Relaxed structures from a DFT study of interstitial W in HfSiO4 (I41/amd)

They can include metastable forms and reference structures, such as a clean host or a free molecule. Learned potentials proposed many of the starting structures, and made any amorphous part.

A periodic cell (Hf16O64Si16W, charge +4), relaxed in r2SCAN:
97
Lattice="6.5812 -6.5812 5.9708 6.5812 6.5812 5.9708 -6.5812 -6.5812 5.9708" pbc="T T T"
O 1.184 -1.495 2.537
O -1.249 -1.751 2.681
Si -0.012 -1.594 3.734
Hf 3.371 1.683 3.77
O 3.293 -0.427 4.087
O 3.302 -2.852 4.159
O 0.104 -2.819 4.783
O -0.001 -0.353 4.776
Hf 0.036 -4.909 5.201
Si 3.294 -1.609 5.23
O -2.047 -4.814 5.536
O 2.047 1.645 5.527
O 4.452 -4.927 5.61
O 4.489 1.668 5.629
O 2.056 -4.929 5.656
O -4.535 -4.998 5.858
O 2.084 -1.608 6.312
O 4.521 -1.6 6.29
Si 3.263 -4.923 6.737
Si -3.084 -4.796 6.716
Hf 0.028 -1.623 6.747
Hf 6.602 -1.601 6.728
Si 3.234 1.658 6.67
Hf 6.319 4.693 6.729
W -5.094 -6.501 7.033
O -0.037 -6.112 7.115
O -0.021 -3.676 7.147
O 6.439 -3.682 7.071
O 6.595 0.401 7.127
O 6.621 2.778 7.122
O 6.166 -6.128 7.258
O -3.15 -6.219 7.629
O 3.315 -6.13 7.826
O 3.312 -3.707 7.805
O 3.248 0.455 7.768
O 3.226 2.873 7.76
O -3.132 -3.705 7.859
Hf 3.251 -8.202 8.238
Si 0.007 -4.907 8.204
Si 6.379 -4.784 8.222
Hf 3.317 -1.634 8.189
Si 6.594 1.582 8.217
Hf -3.111 -8.36 8.299
O -1.161 -8.216 8.647
O 1.237 -8.16 8.62
O 5.378 -1.651 8.635
O 7.815 -1.672 8.617
O 7.919 -5.218 8.688
O 1.258 -1.596 8.678
O -1.182 -1.506 8.722
O 5.364 1.649 9.248
O -1.213 -4.967 9.294
O 1.212 -4.91 9.292
O 7.79 1.624 9.305
O 5.398 -4.782 9.447
Hf 3.339 1.671 9.586
Si 0.057 -8.173 9.712
Hf 3.252 -4.931 9.734
Si 6.606 -1.648 9.708
Hf 9.819 1.624 9.721
Si 0.062 -1.585 9.77
O 3.238 -9.463 10.133
O 3.323 -7.008 10.135
O 3.308 -2.855 10.115
O 9.824 -2.862 10.12
O 3.375 -0.376 10.147
O 9.843 -0.421 10.126
O 0.043 -9.4 10.767
O 0.03 -6.986 10.796
O -0.048 -2.85 10.797
O 6.669 -2.885 10.776
O 6.572 -0.425 10.783
O 0.162 -0.403 11.002
Hf -0.166 -11.367 11.1
Si 3.451 -1.643 11.148
Si 3.315 -8.232 11.21
Hf 0.008 -4.962 11.183
Si 9.792 -1.641 11.183
Hf 6.488 -4.905 11.349
O 2.055 -4.928 11.604
O 4.474 -4.925 11.679
O 2.169 -1.573 12.237
O 2.104 -8.257 12.299
O 4.544 -8.231 12.289
O 4.576 -1.741 12.294
O 10.989 -1.663 12.279
O 8.623 -1.604 12.288
Si 3.238 -4.945 12.712
Hf 6.625 -1.604 12.687
O 6.603 -6.126 13.133
O 6.607 -3.697 13.153
O 3.253 -6.144 13.796
O 3.223 -3.724 13.792
Hf 3.32 -8.176 14.198
Si 6.602 -4.922 14.219
O 5.344 -4.916 15.263
O 7.781 -4.94 15.343

A periodic cell (Hf16O64Si16W, charge +4, atomic moments summing to 1.9 μB), relaxed in r2SCAN:
97
Lattice="6.5812 -6.5812 5.9708 6.5812 6.5812 5.9708 -6.5812 -6.5812 5.9708" pbc="T T T"
O 1.192 -1.447 2.555
O -1.235 -1.732 2.652
Si -0.021 -1.582 3.733
Hf 3.38 1.685 3.765
O 3.303 -0.429 4.08
O 3.298 -2.854 4.159
O 0.097 -2.815 4.769
O -0.013 -0.351 4.783
Hf 0.034 -4.908 5.198
Si 3.293 -1.607 5.226
O -2.048 -4.798 5.524
O 2.052 1.641 5.531
O 4.443 -4.918 5.603
O 4.496 1.667 5.63
O 2.051 -4.93 5.655
O -4.554 -4.944 5.906
O 2.08 -1.605 6.303
O 4.517 -1.598 6.291
Si 3.26 -4.922 6.734
Si -3.083 -4.763 6.703
Hf 0.023 -1.624 6.742
Hf 6.599 -1.606 6.727
Si 3.24 1.655 6.671
Hf 6.298 4.663 6.689
W -5.039 -6.499 7.11
O -0.033 -6.116 7.113
O -0.02 -3.68 7.14
O 6.421 -3.666 7.086
O 6.595 0.402 7.119
O 6.619 2.783 7.125
O 6.197 -6.091 7.175
O -3.109 -6.176 7.637
O 3.32 -6.132 7.82
O 3.308 -3.708 7.806
O 3.247 0.455 7.774
O 3.234 2.874 7.758
O -3.102 -3.685 7.861
Hf 3.247 -8.202 8.241
Si 0.012 -4.91 8.2
Si 6.39 -4.787 8.218
Hf 3.312 -1.636 8.19
Si 6.592 1.576 8.216
Hf -3.095 -8.389 8.297
O -1.155 -8.223 8.643
O 1.238 -8.169 8.623
O 7.806 -1.671 8.618
O 5.367 -1.638 8.64
O 7.928 -5.176 8.724
O 1.253 -1.613 8.659
O -1.187 -1.51 8.713
O 5.361 1.642 9.243
O -1.2 -4.969 9.299
O 1.218 -4.917 9.288
O 7.79 1.623 9.3
O 5.4 -4.802 9.438
Hf 3.333 1.67 9.596
Si 0.06 -8.19 9.715
Hf 3.258 -4.927 9.731
Si 6.596 -1.647 9.709
Hf 9.825 1.617 9.723
Si 0.061 -1.591 9.751
O 3.243 -9.454 10.124
O 3.323 -7.005 10.13
O 3.296 -2.852 10.118
O 9.815 -2.865 10.12
O 9.834 -0.425 10.125
O 3.331 -0.375 10.17
O 0.033 -9.412 10.773
O 0.03 -6.996 10.792
O -0.052 -2.86 10.783
O 6.657 -2.881 10.781
O 6.57 -0.423 10.784
O 0.185 -0.424 10.975
Hf -0.161 -11.385 11.13
Si 3.312 -8.227 11.207
Hf 0.014 -4.979 11.174
Si 3.408 -1.647 11.166
Si 9.776 -1.644 11.178
Hf 6.494 -4.905 11.35
O 2.056 -4.926 11.607
O 4.477 -4.925 11.674
O 2.101 -8.254 12.295
O 4.542 -8.227 12.282
O 4.56 -1.731 12.296
O 10.99 -1.667 12.261
O 2.156 -1.638 12.299
O 8.62 -1.608 12.294
Si 3.243 -4.955 12.711
Hf 6.616 -1.603 12.685
O 6.61 -6.126 13.138
O 6.602 -3.699 13.158
O 3.255 -6.153 13.792
O 3.244 -3.746 13.804
Hf 3.315 -8.179 14.194
Si 6.605 -4.924 14.228
O 5.351 -4.93 15.275
O 7.786 -4.934 15.352

A periodic cell (Hf16O64Si16W, charge +2, atomic moments summing to 1.9 μB), relaxed in r2SCAN:
97
Lattice="6.5812 -6.5812 5.9708 6.5812 6.5812 5.9708 -6.5812 -6.5812 5.9708" pbc="T T T"
W 1.639 0.076 1.489
O -1.233 -1.741 2.654
O 1.231 -1.636 2.69
Si -0.038 -1.661 3.748
Hf 3.376 1.67 3.758
O 3.309 -0.434 4.113
O 3.321 -2.878 4.167
O 0.028 -2.873 4.812
O -0.036 -0.409 4.785
Hf 0.03 -4.949 5.192
Si 3.287 -1.637 5.225
O -2.051 -4.826 5.513
O 2.057 -4.954 5.638
O 4.461 -4.94 5.602
O 2.058 1.622 5.559
O 4.495 1.647 5.628
O -4.542 -5.043 5.932
O 2.064 -1.639 6.293
O 4.503 -1.622 6.3
Si 3.268 -4.946 6.718
Si -3.086 -4.83 6.71
Hf -0.007 -1.659 6.721
Hf 6.576 -1.63 6.713
Si 3.251 1.633 6.679
Hf 6.43 4.814 6.654
O -0.024 -6.154 7.115
O -0.016 -3.728 7.13
O 6.434 -3.703 7.082
O 6.593 0.406 7.113
O 6.603 2.818 7.101
O 6.171 -6.155 7.207
O -2.896 -6.155 7.712
O 3.299 -6.154 7.804
O -3.158 -3.703 7.837
O 3.291 -3.728 7.789
O 3.257 0.425 7.769
O 3.241 2.845 7.766
Hf 3.27 -8.229 8.209
Si 0.007 -4.946 8.201
Si 6.361 -4.83 8.209
Hf 3.282 -1.661 8.197
Si 6.595 1.614 8.188
Hf -3.154 -8.35 8.265
O -1.151 -8.272 8.624
O 1.244 -8.211 8.617
O 5.346 -1.666 8.63
O 7.781 -1.679 8.61
O -1.227 -1.622 8.619
O 1.211 -1.639 8.626
O 7.817 -5.042 8.986
O 5.364 1.629 9.229
O 1.218 -4.954 9.281
O -1.185 -4.941 9.317
O 7.791 1.627 9.287
O 5.326 -4.826 9.406
Hf 3.332 1.638 9.611
Si 0.052 -8.237 9.707
Hf 3.246 -4.949 9.727
Si 6.571 -1.67 9.7
Si -0.012 -1.636 9.694
Hf 9.849 1.621 9.706
O 3.232 -9.481 10.119
O 3.302 -7.029 10.116
O 3.247 -2.872 10.106
O 9.821 -2.875 10.114
O 3.311 -0.409 10.133
O 9.846 -0.442 10.11
O 0.036 -9.456 10.775
O 0.01 -7.023 10.78
O -0.046 -2.878 10.751
O 6.625 -2.9 10.771
O -0.033 -0.434 10.806
O 6.555 -0.448 10.774
Hf -0.101 -11.492 11.16
Si 3.285 -8.251 11.19
Hf 0.01 -4.961 11.183
Si 3.313 -1.661 11.171
Si 9.805 -1.656 11.182
Hf 6.523 -4.944 11.279
O 2.066 -4.955 11.603
O 4.493 -4.952 11.66
O 2.044 -1.636 12.228
O 2.075 -8.261 12.28
O 4.511 -8.248 12.259
O 4.508 -1.74 12.265
O 11.007 -1.691 12.266
O 8.613 -1.63 12.272
Si 3.262 -4.968 12.702
Hf 6.586 -1.649 12.682
O 6.6 -6.156 13.12
O 6.616 -3.736 13.123
O 3.263 -6.176 13.777
O 3.253 -3.764 13.789
Hf 3.281 -8.211 14.175
Si 6.605 -4.948 14.21
O 7.799 -4.959 15.33
O 5.362 -4.936 15.261

A periodic cell (Hf16O64Si16W), relaxed in r2SCAN:
97
Lattice="6.5812 -6.5812 5.9708 6.5812 6.5812 5.9708 -6.5812 -6.5812 5.9708" pbc="T T T"
O 0.51 0.422 1.151
O 1.232 -1.714 2.663
O -1.233 -1.627 2.732
Hf 3.31 1.627 3.743
Si 0.037 -1.66 3.757
O 3.331 -2.883 4.15
O 3.293 -0.446 4.147
O 0.005 -2.878 4.824
O 0.043 -0.431 4.816
Hf 0.009 -4.952 5.216
Si 3.304 -1.663 5.226
O -2.034 -4.959 5.649
O -4.435 -4.903 5.592
O 2.079 -4.887 5.573
O 4.519 1.625 5.638
O 4.519 -4.959 5.695
O 2.088 1.633 5.666
O 2.081 -1.652 6.294
O 4.515 -1.667 6.313
Si -3.26 -4.948 6.716
Si 3.198 -4.895 6.738
Hf 0.019 -1.659 6.724
Hf 6.598 -1.65 6.716
Si 3.311 1.624 6.727
Hf 6.688 4.88 6.662
O 0.016 -6.164 7.138
O 0.016 -3.734 7.137
O 6.725 -3.691 7.118
O 6.591 0.409 7.131
O 6.576 2.834 7.121
W 4.955 -6.397 7.471
O -3.273 -6.167 7.792
O 2.813 -6.163 7.799
O -3.275 -3.734 7.798
O 3.176 -3.692 7.815
O 3.312 0.41 7.803
O 3.33 2.831 7.81
Hf -3.276 -8.241 8.205
Si 0.001 -4.948 8.219
Si 6.705 -4.895 8.193
Hf 3.304 -1.65 8.216
Si 6.593 1.626 8.204
Hf 3.214 -8.285 8.275
O 1.168 -8.287 8.631
O -1.237 -8.231 8.631
O -1.206 -1.657 8.627
O 1.231 -1.651 8.613
O 5.388 -1.666 8.621
O 7.82 -1.654 8.639
O 5.386 -4.946 9.245
O -1.225 -4.96 9.285
O 1.178 -4.903 9.34
O 5.386 1.627 9.293
O 7.816 1.633 9.266
O 7.826 -4.893 9.357
Si -0.032 -8.254 9.715
Hf 3.265 -4.961 9.693
Si 0.019 -1.66 9.691
Si 6.599 -1.663 9.708
Hf 3.314 1.63 9.712
Hf 9.879 1.635 9.674
O 3.293 -9.465 10.142
O 3.257 -7.026 10.138
O 3.339 -2.883 10.111
O 9.901 -2.879 10.11
O 3.322 -0.448 10.121
O 9.854 -0.432 10.115
O -0.019 -9.465 10.79
O -0.002 -7.03 10.783
O 0.026 -2.883 10.762
O 6.574 -2.882 10.784
O 0.061 -0.446 10.765
O 6.611 -0.445 10.785
Hf 0.066 -11.541 11.21
Si 3.3 -8.242 11.212
Hf 0.011 -4.954 11.193
Hf 6.605 -4.947 11.226
Si 3.354 -1.674 11.187
Si 9.864 -1.66 11.177
O 4.525 -4.971 11.597
O 2.085 -4.947 11.616
O 11.135 -1.616 12.202
O 2.088 -8.232 12.29
O 4.526 -8.237 12.275
O 2.152 -1.709 12.27
O 4.557 -1.652 12.272
O 8.67 -1.72 12.271
Si 3.314 -4.955 12.68
Hf 6.595 -1.66 12.698
O 6.593 -6.168 13.112
O 6.574 -3.738 13.114
O 3.309 -6.17 13.762
O 3.328 -3.738 13.761
Hf 3.3 -8.242 14.175
Si 6.588 -4.955 14.195
O 5.378 -4.97 15.281
O 7.816 -4.947 15.259

A periodic cell (Hf16O64Si16W, charge -2), relaxed in r2SCAN:
97
Lattice="6.5812 -6.5812 5.9708 6.5812 6.5812 5.9708 -6.5812 -6.5812 5.9708" pbc="T T T"
O 0.506 0.303 1.013
O -1.187 -1.643 2.628
O 1.269 -1.709 2.675
Si 0.034 -1.6 3.719
Hf 3.239 1.608 3.721
O 3.341 -2.888 4.148
O 3.318 -0.455 4.139
O -0.024 -2.831 4.792
O -0.006 -0.4 4.813
Hf -0.016 -4.91 5.203
Si 3.31 -1.665 5.222
O 2.036 -4.848 5.549
O -4.435 -4.896 5.582
O 4.526 1.623 5.629
O 4.452 -4.953 5.681
O -2.048 -4.949 5.652
O 2.102 1.629 5.661
O 4.506 -1.682 6.328
O 2.068 -1.627 6.257
Hf 6.717 4.858 6.617
Si -3.28 -4.963 6.714
Si 3.15 -4.854 6.715
Hf 6.592 -1.702 6.739
Hf 0.011 -1.635 6.693
Si 3.329 1.622 6.72
O 0.006 -6.145 7.13
O 0.016 -3.721 7.127
O 6.55 0.373 7.148
O 6.593 2.812 7.107
O 6.701 -3.719 7.173
W 4.964 -6.399 7.371
O 2.822 -6.167 7.7
O -3.268 -6.192 7.774
O -3.303 -3.753 7.794
O 3.121 -3.641 7.761
O 3.319 0.404 7.797
O 3.308 2.819 7.817
Hf -3.265 -8.267 8.198
Si 0.015 -4.937 8.227
Hf 3.306 -1.645 8.234
Si 6.582 1.612 8.188
Hf 3.243 -8.273 8.26
Si 6.361 -4.865 8.366
O -1.225 -8.25 8.639
O -1.218 -1.707 8.611
O 1.225 -1.641 8.572
O 7.824 -1.631 8.636
O 1.179 -8.287 8.652
O 5.396 -1.648 8.675
O -1.236 -4.953 9.268
O 7.754 -4.974 9.339
O 1.209 -4.948 9.321
O 7.805 1.636 9.251
O 5.374 1.653 9.283
Hf 3.538 -5.018 9.529
O 5.486 -4.205 9.639
Si -0.026 -8.286 9.735
Si 0.022 -1.697 9.653
Si 6.633 -1.627 9.741
Hf 3.293 1.632 9.704
Hf 9.877 1.616 9.677
O 3.317 -9.47 10.14
O 3.259 -7.046 10.114
O 3.287 -2.873 10.075
O 9.845 -2.897 10.087
O 9.881 -0.458 10.148
O 3.321 -0.441 10.137
O 0.075 -2.911 10.724
O 0.034 -0.48 10.704
O -0.014 -9.495 10.812
O -0.015 -7.061 10.796
O 6.601 -0.369 10.772
O 6.835 -2.732 10.923
Si 3.294 -8.242 11.203
Hf 0.05 -4.984 11.167
Hf 6.602 -4.851 11.248
Si 3.372 -1.701 11.171
Si 9.889 -1.708 11.189
Hf 0.057 -11.608 11.318
O 4.514 -5.057 11.64
O 2.029 -4.999 11.691
O 11.164 -1.804 12.18
O 4.594 -1.685 12.242
O 2.084 -8.248 12.284
O 4.508 -8.237 12.279
O 2.192 -1.75 12.275
O 8.722 -1.686 12.316
Si 3.284 -4.996 12.68
Hf 6.639 -1.624 12.723
O 6.585 -6.174 13.137
O 6.573 -3.734 13.15
O 3.29 -6.193 13.798
O 3.34 -3.768 13.765
Hf 3.294 -8.26 14.181
Si 6.578 -4.966 14.224
O 5.359 -4.987 15.289
O 7.82 -4.965 15.262

A periodic cell (Hf16O64Si16W, charge -4), relaxed in r2SCAN:
97
Lattice="6.5812 -6.5812 5.9708 6.5812 6.5812 5.9708 -6.5812 -6.5812 5.9708" pbc="T T T"
W 1.643 0.111 1.498
O -1.176 -1.66 2.614
O 1.285 -1.8 2.726
Hf 3.093 1.544 3.512
Si 0.016 -1.627 3.715
O 3.345 -2.908 4.222
O 3.345 -0.48 4.233
O -0.032 -2.84 4.824
O 0.026 -0.422 4.812
Hf -0.069 -4.918 5.241
Si 3.313 -1.687 5.284
O -2.141 -4.958 5.585
O 4.48 -4.93 5.593
O 2.042 -4.929 5.676
O 2.07 1.526 5.679
O 4.573 1.603 5.733
O 2.076 -1.696 6.327
O 4.51 -1.653 6.371
Si -3.547 -4.876 6.564
Hf 6.463 4.885 6.593
Si 3.309 -4.94 6.702
Hf 6.584 -1.7 6.739
Hf -0.007 -1.642 6.692
Si 3.305 1.595 6.704
O 6.111 -6.281 7.019
O -0.044 -3.731 7.133
O 6.577 2.818 7.108
O 0.004 -6.158 7.154
O 6.481 -3.686 7.224
O 6.625 0.385 7.162
O -3.196 -3.688 7.715
O 3.284 -6.159 7.783
O 3.331 -3.731 7.806
O 3.304 0.397 7.808
O 3.253 2.841 7.771
O -2.827 -6.27 7.912
Hf 3.33 -8.213 8.181
Si -0.021 -4.939 8.236
Hf 3.295 -1.642 8.246
Si 6.604 1.628 8.205
Hf -3.179 -8.274 8.343
Si 6.839 -4.867 8.382
O -1.222 -1.654 8.566
O 1.213 -1.699 8.608
O -1.115 -8.304 8.651
O 1.288 -8.264 8.678
O 5.351 -1.61 8.661
O 7.779 -1.64 8.667
O -1.192 -4.933 9.345
O 1.246 -4.93 9.262
O 5.376 1.657 9.269
O 7.799 1.663 9.305
O 5.428 -4.953 9.355
O 7.707 -4.18 9.643
Hf 3.357 -4.918 9.697
Si -0.024 -1.689 9.653
Si 6.552 -1.622 9.746
Hf 9.904 1.614 9.728
Hf 3.282 1.729 9.67
Si 0.068 -8.283 9.755
O 3.52 -9.309 9.985
O 3.287 -6.95 10.127
O 9.912 -2.877 10.065
O 3.318 -2.84 10.116
O 3.26 -0.42 10.128
O 9.837 -0.45 10.122
O -0.058 -2.91 10.715
O -0.05 -0.48 10.702
O -0.043 -9.46 10.843
O 0.034 -7.033 10.788
O 6.581 -0.369 10.783
O 6.342 -2.726 10.927
Si 3.316 -8.202 11.164
Hf -0.035 -4.968 11.181
Hf 6.586 -4.853 11.241
Si 9.799 -1.701 11.154
Si 3.269 -1.626 11.223
O 2.164 -10.771 11.27
Hf 0.192 -11.621 11.43
O 2.069 -4.919 11.604
O 4.493 -4.924 11.641
O 2.09 -8.223 12.243
O 4.517 -8.19 12.248
O 1.999 -1.797 12.212
O 8.579 -1.683 12.229
O 4.46 -1.658 12.326
O 10.981 -1.728 12.258
Si 3.264 -4.953 12.704
Hf 6.538 -1.63 12.729
O 6.563 -6.183 13.101
O 6.614 -3.739 13.138
O 3.243 -6.196 13.747
O 3.291 -3.761 13.8
Hf 3.285 -8.282 14.171
Si 6.563 -4.986 14.206
O 7.8 -5.054 15.229
O 5.296 -4.977 15.177

A periodic cell (Hf16O64Si16W, charge +6), relaxed in r2SCAN:
97
Lattice="6.5812 -6.5812 5.9708 6.5812 6.5812 5.9708 -6.5812 -6.5812 5.9708" pbc="T T T"
O -1.216 -1.784 2.64
O 1.23 -1.838 2.581
Si 0.101 -1.851 3.693
Hf 3.352 1.528 3.837
O 3.242 -0.495 4.144
O 3.256 -2.912 4.152
O -0.165 -0.276 4.256
O 0.045 -2.83 4.919
Hf 0.014 -4.978 5.24
Si 3.245 -1.707 5.225
O -4.533 -5.113 5.606
O 4.565 -4.864 5.647
O 2.094 -5.029 5.671
O -2.075 -4.872 5.679
O 4.501 1.542 5.659
O 2.073 1.555 5.656
O 4.468 -1.72 6.293
O 2.03 -1.631 6.3
Hf 6.503 -1.611 6.562
Hf 6.638 4.729 6.613
Si -3.323 -5.041 6.669
Si 3.329 -4.872 6.679
Si 3.283 1.527 6.73
Hf 0.037 -1.746 6.842
O 6.786 -3.69 7.015
O -0.03 -6.184 7.103
O 6.535 2.76 7.106
O 0.027 -3.764 7.18
O 6.615 0.352 7.165
O 6.403 -6.292 7.278
O 3.621 -6.207 7.735
O -3.693 -3.705 7.668
O 3.315 0.357 7.821
O 3.269 2.749 7.799
O -3.278 -6.13 7.852
O 3.185 -3.774 7.851
Hf 3.142 -8.473 8.114
Hf -3.265 -8.259 8.206
Si -0.036 -5.003 8.212
Si 7.864 -3.661 8.18
Hf 3.299 -1.651 8.211
Si 6.584 1.579 8.236
O -1.222 -8.254 8.584
O 1.209 -8.174 8.595
O -1.18 -1.677 8.641
O 5.384 -1.676 8.566
W 5.312 -6.325 8.659
O 7.805 -2.038 8.668
O 1.233 -1.642 8.652
O 1.173 -5.076 9.308
O -1.248 -4.935 9.286
O 5.23 -4.687 9.295
O 7.804 1.647 9.306
O 5.373 1.654 9.319
O 7.833 -4.73 9.356
Si -0.024 -8.243 9.654
Si 0.03 -1.658 9.736
Si 6.496 -1.669 9.718
Hf 3.298 1.606 9.713
Hf 9.88 1.639 9.707
Hf 3.069 -4.749 9.863
O 3.581 -6.957 10.008
O 9.935 -2.923 10.05
O 3.237 -9.415 10.091
O 3.257 -2.801 10.145
O 9.879 -0.478 10.091
O 3.366 -0.416 10.104
O 0.007 -9.461 10.709
O -0.078 -7.033 10.747
O 6.633 -0.434 10.725
O 0.058 -2.93 10.756
O 6.479 -2.853 10.823
O -0.017 -0.476 10.842
Hf 0.016 -11.513 11.103
Si 3.349 -8.188 11.164
Hf -0.044 -5 11.215
Si 9.896 -1.722 11.153
Si 3.304 -1.578 11.215
Hf 6.614 -4.832 11.272
O 4.493 -4.921 11.609
O 2.046 -4.921 11.66
O 2.105 -8.076 12.217
O 8.656 -1.734 12.235
O 4.555 -8.232 12.274
O 11.087 -1.761 12.272
O 2.081 -1.605 12.272
O 4.51 -1.612 12.283
Si 3.307 -4.918 12.715
Hf 6.549 -1.645 12.678
O 6.569 -6.194 12.999
O 6.618 -3.75 13.105
O 3.289 -6.137 13.787
O 3.317 -3.717 13.782
Si 6.585 -5.011 14.147
Hf 3.425 -8.104 14.161
O 5.375 -5.016 15.234
O 7.801 -5.005 15.229

A periodic cell (Hf16O64Si16W, charge -3, atomic moments summing to 0.9 μB), relaxed in r2SCAN:
97
Lattice="6.5812 -6.5812 5.9708 6.5812 6.5812 5.9708 -6.5812 -6.5812 5.9708" pbc="T T T"
O 0.421 0.271 0.959
O 1.178 -1.661 2.604
O -1.288 -1.828 2.742
Si -0.007 -1.633 3.718
Hf 3.217 1.652 3.714
O 3.081 -2.751 4.021
O 3.303 -0.385 4.151
O 0.057 -2.854 4.821
O -0.015 -0.425 4.812
Hf 0.103 -4.926 5.245
Si 3.279 -1.636 5.192
O 4.479 -4.23 5.302
O 2.188 -4.975 5.61
O -4.458 -4.932 5.597
O 2.101 1.633 5.646
O 4.529 1.647 5.643
O -2.025 -4.942 5.666
O 4.514 -1.656 6.265
O 2.085 -1.631 6.286
Si 3.604 -4.887 6.579
Hf 6.722 4.835 6.589
Si -3.283 -4.946 6.705
Hf 0.023 -1.653 6.684
Hf 6.596 -1.715 6.739
Si 3.318 1.601 6.723
O 0.017 -6.167 7.149
O 0.057 -3.74 7.128
O 6.641 2.785 7.102
O 6.666 -3.716 7.193
O 6.575 0.368 7.155
W 4.968 -6.494 7.485
O 3.242 -3.719 7.744
O -3.278 -6.168 7.781
O -3.314 -3.738 7.804
O 3.33 0.369 7.779
O 3.26 2.785 7.828
O 2.909 -6.281 7.974
Hf -3.322 -8.225 8.189
Si 0.022 -4.947 8.228
Hf 3.307 -1.716 8.191
Si 6.586 1.602 8.21
Hf 3.184 -8.325 8.332
Si 6.291 -4.856 8.378
O 1.132 -8.294 8.645
O -1.203 -1.724 8.591
O 1.235 -1.663 8.572
O -1.274 -8.278 8.67
O 5.393 -1.653 8.666
O 7.821 -1.63 8.652
O 7.716 -4.952 9.331
O -1.235 -4.946 9.266
O 1.198 -4.935 9.335
O 7.803 1.634 9.287
O 5.374 1.65 9.287
Hf 3.404 -4.998 9.577
O 5.417 -4.196 9.642
Si 0.023 -1.702 9.643
Si -0.053 -8.285 9.742
Si 6.624 -1.636 9.743
Hf 3.286 1.6 9.725
Hf 9.894 1.715 9.676
O 3.231 -2.884 10.078
O 9.858 -2.853 10.114
O 3.346 -0.458 10.118
O 9.932 -0.427 10.125
O 3.236 -9.503 10.186
O 3.305 -7.067 10.198
O 0.072 -2.926 10.71
O -0.002 -0.49 10.688
O 0.083 -9.47 10.821
O -0.023 -7.043 10.785
O 6.595 -0.383 10.782
O 6.832 -2.747 10.918
Si 3.292 -8.278 11.249
Hf 0.033 -4.988 11.18
Hf 6.592 -4.866 11.232
Si 3.375 -1.701 11.159
Si 9.912 -1.636 11.216
Hf -0.082 -11.587 11.332
O 2.072 -4.989 11.624
O 4.537 -5.057 11.669
O 11.18 -1.819 12.215
O 4.595 -1.698 12.231
O 4.524 -8.298 12.296
O 2.085 -8.239 12.327
O 2.192 -1.722 12.256
O 8.724 -1.652 12.326
Si 3.289 -4.995 12.679
Hf 6.64 -1.642 12.718
O 6.637 -6.191 13.099
O 6.596 -3.746 13.137
O 3.309 -3.746 13.736
O 3.264 -6.192 13.777
Hf 3.298 -8.236 14.207
Si 6.613 -4.994 14.196
O 5.363 -5.05 15.203
O 7.828 -4.991 15.253

A periodic cell (Hf16O64Si16W, charge -1, atomic moments summing to 0.9 μB), relaxed in r2SCAN:
97
Lattice="6.5812 -6.5812 5.9708 6.5812 6.5812 5.9708 -6.5812 -6.5812 5.9708" pbc="T T T"
O 0.525 0.322 1.014
O -1.176 -1.604 2.613
O 1.276 -1.714 2.67
Si 0.047 -1.602 3.716
Hf 3.252 1.607 3.725
O 3.315 -0.461 4.14
O 3.357 -2.902 4.157
O -0.036 -2.831 4.781
O -0.002 -0.394 4.801
Hf -0.033 -4.912 5.192
Si 3.315 -1.672 5.222
O 2.021 -4.826 5.538
O -4.431 -4.883 5.58
O -2.052 -4.948 5.644
O 4.526 1.621 5.63
O 2.101 1.628 5.659
O 4.461 -4.998 5.767
O 2.075 -1.651 6.264
O 4.51 -1.68 6.33
Hf 6.731 4.852 6.605
Si -3.276 -4.96 6.715
Si 3.099 -4.855 6.712
Hf 6.594 -1.699 6.736
Hf 0.01 -1.634 6.694
Si 3.325 1.619 6.718
O 0.01 -6.143 7.126
O 0.013 -3.717 7.121
O 6.564 0.374 7.137
O 6.606 2.806 7.096
O 6.668 -3.737 7.165
W 4.993 -6.416 7.358
O 2.86 -6.159 7.696
O -3.262 -6.187 7.776
O -3.299 -3.749 7.792
O 3.179 -3.676 7.792
O 3.316 0.401 7.796
O 3.301 2.813 7.819
Hf -3.258 -8.261 8.202
Si 0.009 -4.932 8.217
Hf 3.309 -1.639 8.225
Si 6.583 1.609 8.182
Hf 3.231 -8.294 8.251
Si 6.409 -4.879 8.366
O -1.221 -8.248 8.639
O -1.218 -1.702 8.607
O 1.23 -1.644 8.576
O 7.819 -1.643 8.627
O 1.187 -8.277 8.657
O 5.391 -1.664 8.674
O 7.802 1.634 9.247
O -1.229 -4.952 9.272
O 7.767 -4.972 9.338
O 1.211 -4.935 9.309
O 5.371 1.652 9.273
Hf 3.433 -4.958 9.627
O 5.464 -4.299 9.632
Si -0.023 -8.28 9.735
Si 0.02 -1.692 9.652
Si 6.63 -1.631 9.737
Hf 3.296 1.634 9.698
Hf 9.864 1.613 9.672
O 3.32 -9.455 10.127
O 3.304 -7.028 10.093
O 3.28 -2.87 10.091
O 9.844 -2.898 10.084
O 3.325 -0.439 10.13
O 9.881 -0.456 10.159
O 0.076 -2.91 10.722
O 0.019 -0.478 10.712
O -0.01 -9.489 10.814
O -0.01 -7.053 10.793
O 6.603 -0.373 10.766
O 6.804 -2.748 10.911
Si 3.304 -8.228 11.194
Hf 0.03 -4.982 11.166
Si 3.375 -1.684 11.177
Si 9.876 -1.716 11.191
Hf 0.086 -11.589 11.293
Hf 6.603 -4.856 11.263
O 2.067 -4.992 11.628
O 4.515 -5.041 11.658
O 11.136 -1.829 12.208
O 4.594 -1.679 12.246
O 2.086 -8.236 12.268
O 4.511 -8.227 12.276
O 2.196 -1.738 12.276
O 8.704 -1.688 12.313
Si 3.28 -4.991 12.689
Hf 6.633 -1.625 12.722
O 6.578 -6.173 13.143
O 6.569 -3.731 13.16
O 3.27 -6.19 13.799
O 3.319 -3.767 13.771
Hf 3.295 -8.263 14.179
Si 6.568 -4.964 14.231
O 5.351 -4.984 15.308
O 7.81 -4.966 15.274
